Relaxed structures: Ga4TeSeS2

In Ga4TeSeS2, every Ga atom was replaced by Al or In. Each began in the structure of Ga4TeSeS2, and the atoms and the lattice relaxed within its symmetry.

Ga4TeSeS2 (P3m1), relaxed in PBE+D3(BJ) (ABINIT):
{"group": "P3m1", "cell": {"a": 3.771, "c": 15.757}, "sites": [["Ga", "1b", "1/3", "2/3", 0.4345], ["Ga", "1b", "1/3", "2/3", 0.59], ["Ga", "1c", "2/3", "1/3", 0.0615], ["Ga", "1c", "2/3", "1/3", 0.9067], ["S", "1a", 0, 0, 0.6532], ["S", "1b", "1/3", "2/3", 0.8431], ["Se", "1a", 0, 0, 0.3594], ["Te", "1b", "1/3", "2/3", 0.1516]]}

In4TeSeS2 (P3m1), relaxed in PBE+D3(BJ) (ABINIT):
{"group": "P3m1", "cell": {"a": 4.037, "c": 16.463}, "sites": [["In", "1b", "1/3", "2/3", 0.428], ["In", "1b", "1/3", "2/3", 0.5981], ["In", "1c", "2/3", "1/3", 0.0679], ["In", "1c", "2/3", "1/3", 0.8988], ["S", "1a", 0, 0, 0.6636], ["S", "1b", "1/3", "2/3", 0.8325], ["Se", "1a", 0, 0, 0.3494], ["Te", "1b", "1/3", "2/3", 0.1618]]}

Al4TeSeS2 (P3m1), held on the lattice of Ga4TeSeS2, relaxed in PBE+D3(BJ) (ABINIT):
{"group": "P3m1", "cell": {"a": 3.771, "c": 15.757}, "sites": [["Al", "1b", "1/3", "2/3", 0.4321], ["Al", "1b", "1/3", "2/3", 0.5943], ["Al", "1c", "2/3", "1/3", 0.0635], ["Al", "1c", "2/3", "1/3", 0.9017], ["S", "1a", 0, 0, 0.6542], ["S", "1b", "1/3", "2/3", 0.8412], ["Se", "1a", 0, 0, 0.3591], ["Te", "1b", "1/3", "2/3", 0.1538]]}
